Relaxed structures: Ru5Pt

One point defect at a time was put into Ru5Pt: Ru vacancy (next to 3 Pt and 9 Ru); Ru vacancy (next to 2 Pt and 10 Ru); Ru-on-Pt antisite. The perfect cell has 36 atoms. Its lattice was held, and the atoms relaxed.

Ru5Pt (P-62m), relaxed in PBEsol:
{"group": "P-62m", "cell": {"a": 4.683, "c": 4.288}, "sites": [["Pt", "1a", 0, 0, 0], ["Ru", "2c", "1/3", "2/3", 0], ["Ru", "3g", 0, 0.3393, 0.5]]}

Ru5Pt (P-62m), relaxed in r2SCAN+SOC:
{"group": "P-62m", "cell": {"a": 4.706, "c": 4.304}, "sites": [["Pt", "1a", 0, 0, 0], ["Ru", "2c", "1/3", "2/3", 0], ["Ru", "3g", 0, 0.3395, 0.5]]}

A neutral Ru vacancy (next to 3 Pt and 9 Ru) in Ru5Pt (P-62m), 36-atom cell, relaxed in r2SCAN:
{"group": "P-6", "cell": {"a": 8.152, "c": 8.607}, "sites": [["Pt", "3j", 0.3292, 0.3288, 0], ["Pt", "3k", 0.331, 0.3309, 0.5], ["Ru", "1b", 0, 0, 0.5], ["Ru", "1c", "1/3", "2/3", 0], ["Ru", "1d", "1/3", "2/3", 0.5], ["Ru", "1e", "2/3", "1/3", 0], ["Ru", "1f", "2/3", "1/3", 0.5], ["Ru", "3j", 0.0016, 0.3351, 0], ["Ru", "3k", 0.0001, 0.3337, 0.5], ["Ru", "6l", 0.2148, 0.0999, 0.2483], ["Ru", "6l", 0.2185, 0.4456, 0.2494], ["Ru", "6l", 0.5556, 0.114, 0.249]]}

A neutral Ru vacancy (next to 3 Pt and 9 Ru) in Ru5Pt (P-62m), 36-atom cell, relaxed in PBEsol:
{"group": "P-6", "cell": {"a": 8.112, "c": 8.575}, "sites": [["Pt", "3j", 0.3295, 0.0003, 0], ["Pt", "3k", 0.3312, 0.0001, 0.5], ["Ru", "1b", 0, 0, 0.5], ["Ru", "1c", "1/3", "2/3", 0], ["Ru", "1d", "1/3", "2/3", 0.5], ["Ru", "1e", "2/3", "1/3", 0], ["Ru", "1f", "2/3", "1/3", 0.5], ["Ru", "3j", 0.0014, 0.6665, 0], ["Ru", "3k", 0.0001, 0.6664, 0.5], ["Ru", "6l", 0.2155, 0.1143, 0.2483], ["Ru", "6l", 0.219, 0.7737, 0.2494], ["Ru", "6l", 0.5557, 0.4422, 0.2491]]}

A neutral Ru vacancy (next to 3 Pt and 9 Ru) in Ru5Pt (P-62m), 36-atom cell, relaxed in r2SCAN+SOC:
{"group": "P-6", "cell": {"a": 8.151, "c": 8.608}, "sites": [["Pt", "3j", 0.3294, 0.0004, 0], ["Pt", "3k", 0.3311, 0.0002, 0.5], ["Ru", "1b", 0, 0, 0.5], ["Ru", "1c", "1/3", "2/3", 0], ["Ru", "1d", "1/3", "2/3", 0.5], ["Ru", "1e", "2/3", "1/3", 0], ["Ru", "1f", "2/3", "1/3", 0.5], ["Ru", "3j", 0.0016, 0.6666, 0], ["Ru", "3k", 0.0001, 0.6664, 0.5], ["Ru", "6l", 0.2151, 0.1146, 0.2484], ["Ru", "6l", 0.2187, 0.7734, 0.2493], ["Ru", "6l", 0.5557, 0.4419, 0.249]]}

A neutral Ru vacancy (next to 2 Pt and 10 Ru) in Ru5Pt (P-62m), 36-atom cell, relaxed in r2SCAN:
{"group": "Amm2", "cell": {"a": 8.607, "b": 8.152, "c": 14.12}, "sites": [["Pt", "4c", 0.2447, 0, 0.9984], ["Pt", "4c", 0.2512, 0, 0.6674], ["Pt", "4c", 0.2515, 0, 0.3327], ["Ru", "2a", 0, 0, 0.2197], ["Ru", "2a", 0, 0, 0.5534], ["Ru", "2b", 0.5, 0, 0.2188], ["Ru", "2b", 0.5, 0, 0.5531], ["Ru", "2b", 0.5, 0, 0.8887], ["Ru", "4d", 0, 0.1674, 0.3893], ["Ru", "4d", 0, 0.1694, 0.7216], ["Ru", "4d", 0, 0.1727, 0.0581], ["Ru", "4e", 0.5, 0.1693, 0.056], ["Ru", "4e", 0.5, 0.1694, 0.7244], ["Ru", "4e", 0.5, 0.1716, 0.3901], ["Ru", "8f", 0.2484, 0.1633, 0.8352], ["Ru", "8f", 0.25, 0.1664, 0.1666], ["Ru", "8f", 0.2501, 0.1674, 0.4991]]}

A neutral Ru vacancy (next to 2 Pt and 10 Ru) in Ru5Pt (P-62m), 36-atom cell, relaxed in PBEsol:
{"group": "Amm2", "cell": {"a": 8.575, "b": 8.112, "c": 14.05}, "sites": [["Pt", "4c", 0.2488, 0, 0.6672], ["Pt", "4c", 0.249, 0, 0.3326], ["Pt", "4c", 0.255, 0, 0.0017], ["Ru", "2a", 0, 0, 0.1114], ["Ru", "2a", 0, 0, 0.4466], ["Ru", "2a", 0, 0, 0.7807], ["Ru", "2b", 0.5, 0, 0.4464], ["Ru", "2b", 0.5, 0, 0.78], ["Ru", "4d", 0, 0.1689, 0.9441], ["Ru", "4d", 0, 0.1691, 0.2759], ["Ru", "4d", 0, 0.171, 0.61], ["Ru", "4e", 0.5, 0.1676, 0.6107], ["Ru", "4e", 0.5, 0.1691, 0.2783], ["Ru", "4e", 0.5, 0.1721, 0.9422], ["Ru", "8f", 0.2499, 0.1674, 0.5008], ["Ru", "8f", 0.2501, 0.1664, 0.8334], ["Ru", "8f", 0.2516, 0.1635, 0.1649]]}

A neutral Ru vacancy (next to 2 Pt and 10 Ru) in Ru5Pt (P-62m), 36-atom cell, relaxed in r2SCAN+SOC:
{"group": "Amm2", "cell": {"a": 8.608, "b": 8.151, "c": 14.117}, "sites": [["Pt", "4c", 0.2486, 0, 0.6673], ["Pt", "4c", 0.2489, 0, 0.3326], ["Pt", "4c", 0.2551, 0, 0.0016], ["Ru", "2a", 0, 0, 0.1112], ["Ru", "2a", 0, 0, 0.4468], ["Ru", "2a", 0, 0, 0.7809], ["Ru", "2b", 0.5, 0, 0.4464], ["Ru", "2b", 0.5, 0, 0.7801], ["Ru", "4d", 0, 0.1691, 0.9441], ["Ru", "4d", 0, 0.1691, 0.2757], ["Ru", "4d", 0, 0.1713, 0.61], ["Ru", "4e", 0.5, 0.1672, 0.6107], ["Ru", "4e", 0.5, 0.1692, 0.2785], ["Ru", "4e", 0.5, 0.1724, 0.942], ["Ru", "8f", 0.2499, 0.1674, 0.5009], ["Ru", "8f", 0.25, 0.1663, 0.8334], ["Ru", "8f", 0.2516, 0.1633, 0.1648]]}

A neutral Ru-on-Pt antisite in Ru5Pt (P-62m), 36-atom cell, relaxed in r2SCAN:
{"group": "P-6m2", "cell": {"a": 8.152, "c": 8.607}, "sites": [["Pt", "1b", 0, 0, 0.5], ["Pt", "1c", "1/3", "2/3", 0], ["Pt", "1d", "1/3", "2/3", 0.5], ["Pt", "1e", "2/3", "1/3", 0], ["Pt", "1f", "2/3", "1/3", 0.5], ["Ru", "1a", 0, 0, 0], ["Ru", "6l", 0.0004, 0.3301, 0], ["Ru", "6m", 0.0003, 0.333, 0.5], ["Ru", "6n", 0.2197, 0.4395, 0.2494], ["Ru", "6n", 0.2246, 0.1123, 0.2468], ["Ru", "6n", 0.5536, 0.1071, 0.2493]]}

A neutral Ru-on-Pt antisite in Ru5Pt (P-62m), 36-atom cell, relaxed in PBEsol:
{"group": "P-6m2", "cell": {"a": 8.112, "c": 8.575}, "sites": [["Pt", "1b", 0, 0, 0.5], ["Pt", "1c", "1/3", "2/3", 0], ["Pt", "1d", "1/3", "2/3", 0.5], ["Pt", "1e", "2/3", "1/3", 0], ["Pt", "1f", "2/3", "1/3", 0.5], ["Ru", "1a", 0, 0, 0], ["Ru", "6l", 0.0004, 0.3303, 0], ["Ru", "6m", 0.0003, 0.333, 0.5], ["Ru", "6n", 0.22, 0.44, 0.2495], ["Ru", "6n", 0.2242, 0.1121, 0.247], ["Ru", "6n", 0.5538, 0.1076, 0.2494]]}

A neutral Ru-on-Pt antisite in Ru5Pt (P-62m), 36-atom cell, relaxed in r2SCAN+SOC:
{"group": "P-6m2", "cell": {"a": 8.151, "c": 8.608}, "sites": [["Pt", "1b", 0, 0, 0.5], ["Pt", "1c", "1/3", "2/3", 0], ["Pt", "1d", "1/3", "2/3", 0.5], ["Pt", "1e", "2/3", "1/3", 0], ["Pt", "1f", "2/3", "1/3", 0.5], ["Ru", "1a", 0, 0, 0], ["Ru", "6l", 0.0004, 0.3302, 0], ["Ru", "6m", 0.0003, 0.333, 0.5], ["Ru", "6n", 0.2199, 0.4398, 0.2494], ["Ru", "6n", 0.2243, 0.1122, 0.2468], ["Ru", "6n", 0.5537, 0.1074, 0.2494]]}
